Relaxed structures: W2C

The crystal structure of W2C was changed from P-31m to P-3m1, Pnnm or Pbcn. The composition was held, and the atoms and the lattice relaxed within each structure's symmetry.

W2C (P-31m), relaxed in revTPSS (VASP):
{"group": "P-31m", "cell": {"a": 5.2, "c": 4.734}, "sites": [["C", "1a", 0, 0, 0], ["C", "2d", "1/3", "2/3", 0.5], ["W", "6k", 0, 0.3323, 0.2473]]}

W2C (P-3m1), relaxed in r2SCAN (VASP):
{"group": "P-3m1", "cell": {"a": 3.059, "c": 4.643}, "sites": [["C", "1a", 0, 0, 0], ["W", "2d", "1/3", "2/3", 0.7458]]}

W2C (P-3m1), relaxed in PBEsol (VASP):
{"group": "P-3m1", "cell": {"a": 3.041, "c": 4.637}, "sites": [["C", "1a", 0, 0, 0], ["W", "2d", "1/3", "2/3", 0.7458]]}

W2C (P-3m1), relaxed in revTPSS (VASP):
{"group": "P-3m1", "cell": {"a": 3.031, "c": 4.639}, "sites": [["C", "1a", 0, 0, 0], ["W", "2d", "1/3", "2/3", 0.7442]]}

W2C (Pnnm), relaxed in r2SCAN (VASP):
{"group": "Pnnm", "cell": {"a": 4.686, "b": 5.283, "c": 3.026}, "sites": [["C", "2a", 0, 0, 0], ["W", "4g", 0.2406, 0.6591, 0]]}

W2C (Pnnm), relaxed in revTPSS (VASP):
{"group": "Pnnm", "cell": {"a": 4.679, "b": 5.235, "c": 3.005}, "sites": [["C", "2a", 0, 0, 0], ["W", "4g", 0.2399, 0.6584, 0]]}

W2C (Pbcn), relaxed in revTPSS (VASP):
{"group": "Pbcn", "cell": {"a": 4.718, "b": 6.029, "c": 5.181}, "sites": [["C", "4c", 0, 0.3785, 0.25], ["W", "8d", 0.2427, 0.1224, 0.0809]]}
